Relaxed structures: LaY5Bi6

Films of LaY5Bi6 with (010) faces were cut to different thicknesses. Each has the bulk's composition, and bare surfaces. Indices refer to the conventional cell of the ordered crystal (C2/m). On the cubic axes of the simpler crystal in which Y and La aren't told apart, (010) is of the type {110}. The in-plane lattice was held at the bulk's, and all atoms relaxed.

The (010) surface of LaY5Bi6 (C2/m), 6.7 Å film, relaxed in r2SCAN:
12
Lattice="7.8199 0.0009 0 -2.607 7.3684 0 0 0 17.5441" pbc="T T F"
Bi 5.167 1.777 6.323
Bi 0.046 5.592 6.323
Y 0 0 6.705
Y 2.606 3.685 6.705
Y 3.91 0 8.772
Bi 1.352 1.808 8.772
La -1.304 3.684 8.772
Bi 3.861 5.562 8.772
Y 0 0 10.839
Y 2.606 3.685 10.839
Bi 5.167 1.777 11.221
Bi 0.046 5.592 11.221

The (010) surface of LaY5Bi6 (C2/m), 6.7 Å film, relaxed in PBEsol:
12
Lattice="7.7154 0.0001 0 -2.5729 7.2626 0 0 0 17.5441" pbc="T T F"
Bi 5.092 1.744 6.342
Bi 0.05 5.519 6.342
Y 0 0 6.718
Y 2.571 3.631 6.719
Y 3.858 0 8.772
Bi 1.332 1.783 8.772
La -1.286 3.631 8.772
Bi 3.811 5.48 8.772
Y 0 0 10.826
Y 2.571 3.631 10.825
Bi 5.092 1.744 11.202
Bi 0.05 5.519 11.202

The (010) surface of LaY5Bi6 (C2/m), 13.4 Å film, relaxed in r2SCAN:
24
Lattice="7.8199 0.0009 0 -2.607 7.3684 0 0 0 24.22" pbc="T T F"
Bi 5.165 1.776 6.254
Bi 0.048 5.593 6.254
Y 0 0 6.743
Y 2.606 3.685 6.75
Y 3.91 0 8.608
La -1.304 3.684 8.585
Bi 1.349 1.802 8.785
Bi 3.864 5.567 8.785
Bi 5.195 1.814 10.98
Bi 0.017 5.555 10.98
Y 0 0 11.092
Y 2.606 3.685 11.057
Y -1.304 3.684 13.128
Y 3.91 0 13.163
Bi 1.321 1.871 13.24
Bi 3.892 5.499 13.24
Bi 5.167 1.883 15.435
Bi 0.045 5.487 15.435
La 0 0 15.635
Y 2.606 3.685 15.612
Y 3.91 0 17.47
Y -1.304 3.684 17.477
Bi 1.351 1.909 17.966
Bi 3.861 5.461 17.966

The (010) surface of LaY5Bi6 (C2/m), 13.4 Å film, relaxed in PBEsol:
24
Lattice="7.7154 0.0001 0 -2.5729 7.2626 0 0 0 24.22" pbc="T T F"
Bi 5.08 1.727 6.3
Bi 0.062 5.535 6.3
Y 0 0 6.813
Y 2.571 3.631 6.822
La -1.286 3.631 8.645
Y 3.858 0 8.703
Bi 1.327 1.778 8.849
Bi 3.815 5.484 8.849
Bi 5.128 1.793 10.982
Bi 0.014 5.47 10.982
Y 0 0 11.099
Y 2.571 3.631 11.066
Y -1.286 3.631 13.121
Y 3.858 0 13.154
Bi 1.301 1.838 13.238
Bi 3.842 5.424 13.238
Bi 5.102 1.853 15.371
Bi 0.041 5.41 15.371
Y 2.571 3.631 15.517
La 0 0 15.575
Y 3.858 0 17.398
Y -1.286 3.631 17.407
Bi 1.349 1.904 17.92
Bi 3.794 5.359 17.92

The (010) surface of LaY5Bi6 (C2/m), 20.0 Å film, relaxed in r2SCAN:
36
Lattice="7.8199 0.0009 0 -2.607 7.3684 0 0 0 30.896" pbc="T T F"
Bi 5.162 1.772 6.202
Bi 0.051 5.597 6.202
Y 0 0 6.679
Y 2.606 3.685 6.69
Y 3.91 0 8.6
La -1.304 3.684 8.577
Bi 1.347 1.801 8.724
Bi 3.866 5.569 8.724
Bi 5.193 1.809 10.949
Bi 0.02 5.56 10.949
Y 0 0 11.017
Y 2.606 3.685 10.974
Y 3.91 0 13.212
Bi 1.328 1.88 13.154
Y -1.304 3.684 13.169
Bi 3.885 5.49 13.154
La 0 0 15.448
Bi 5.174 1.89 15.448
Y 2.606 3.685 15.448
Bi 0.039 5.48 15.448
Y 3.91 0 17.684
Bi 1.328 1.88 17.742
Y -1.304 3.684 17.727
Bi 3.885 5.49 17.742
Y 0 0 19.879
Bi 5.193 1.809 19.947
Y 2.606 3.685 19.922
Bi 0.02 5.56 19.947
Bi 1.347 1.801 22.172
Bi 3.866 5.569 22.172
Y 3.91 0 22.296
La -1.304 3.684 22.319
Y 0 0 24.217
Y 2.606 3.685 24.206
Bi 5.162 1.772 24.694
Bi 0.051 5.597 24.694

The (010) surface of LaY5Bi6 (C2/m), 20.0 Å film, relaxed in PBEsol:
36
Lattice="7.7154 0.0001 0 -2.5729 7.2626 0 0 0 30.896" pbc="T T F"
Bi 5.079 1.727 6.305
Bi 0.063 5.536 6.305
Y 0 0 6.786
Y 2.571 3.631 6.803
Y 3.858 0 8.73
La -1.286 3.631 8.678
Bi 1.324 1.774 8.829
Bi 3.818 5.488 8.829
Bi 5.125 1.788 11.007
Y 2.571 3.631 11.029
Bi 0.017 5.475 11.007
Y 0 0 11.08
Bi 1.312 1.853 13.189
Y -1.286 3.631 13.206
Bi 3.831 5.41 13.189
Y 3.858 0 13.251
La 0 0 15.448
Bi 5.108 1.861 15.448
Y 2.571 3.631 15.448
Bi 0.035 5.402 15.448
Y 3.858 0 17.645
Bi 1.312 1.853 17.707
Y -1.286 3.631 17.69
Bi 3.831 5.41 17.707
Y 0 0 19.816
Bi 5.125 1.788 19.889
Y 2.571 3.631 19.867
Bi 0.017 5.475 19.889
Bi 1.324 1.774 22.067
Bi 3.818 5.488 22.067
Y 3.858 0 22.166
La -1.286 3.631 22.218
Y 0 0 24.11
Y 2.571 3.631 24.093
Bi 5.079 1.727 24.591
Bi 0.063 5.536 24.591
